Relaxed structures: Hf2CoCu

One point defect at a time was put into Hf2CoCu: Hf vacancy; Hf-on-Co antisite; Cu vacancy. The perfect cell has 32 atoms. Its lattice was held, and the atoms relaxed.

A neutral Hf vacancy in Hf2CoCu (P4/mmm), 32-atom cell, relaxed in PBEsol:
{"group": "Immm", "cell": {"a": 8.936, "b": 8.936, "c": 12.543}, "sites": [["Co", "8l", 0, 0.2432, 0.3799], ["Co", "8l", 0, 0.2701, 0.1403], ["Cu", "8m", 0.243, 0, 0.3802], ["Cu", "8m", 0.2455, 0.5, 0.3758], ["Hf", "2b", 0, 0.5, 0.5], ["Hf", "2c", 0, 0, 0.5], ["Hf", "2d", 0, 0.5, 0], ["Hf", "4i", 0, 0, 0.2385], ["Hf", "4j", 0, 0.5, 0.253], ["Hf", "8k", 0.25, 0.25, 0.25], ["Hf", "8n", 0.2287, 0.241, 0]]}

A neutral Hf-on-Co antisite in Hf2CoCu (P4/mmm), 32-atom cell, spin-polarized, relaxed in PBEsol:
{"group": "I4/mmm", "cell": {"a": 8.936, "c": 12.543}, "sites": [["Co", "2a", 0, 0, 0], ["Co", "4c", 0, 0.5, 0], ["Co", "4d", 0, 0.5, 0.25], ["Co", "4e", 0, 0, 0.248], ["Cu", "8f", 0.25, 0.25, 0.25], ["Cu", "8h", 0.2434, 0.2434, 0.5], ["Hf", "2b", 0, 0, 0.5], ["Hf", "16n", 0, 0.2459, 0.1229], ["Hf", "16n", 0, 0.2611, 0.3703]]}

A neutral Cu vacancy in Hf2CoCu (P4/mmm), 32-atom cell, relaxed in PBEsol:
{"group": "I4/mmm", "cell": {"a": 8.936, "c": 12.543}, "sites": [["Co", "8f", 0.25, 0.25, 0.25], ["Co", "8h", 0.2485, 0.2485, 0.5], ["Cu", "2b", 0, 0, 0.5], ["Cu", "4c", 0, 0.5, 0], ["Cu", "4d", 0, 0.5, 0.25], ["Cu", "4e", 0, 0, 0.254], ["Hf", "16n", 0, 0.2445, 0.122], ["Hf", "16n", 0, 0.252, 0.3742]]}
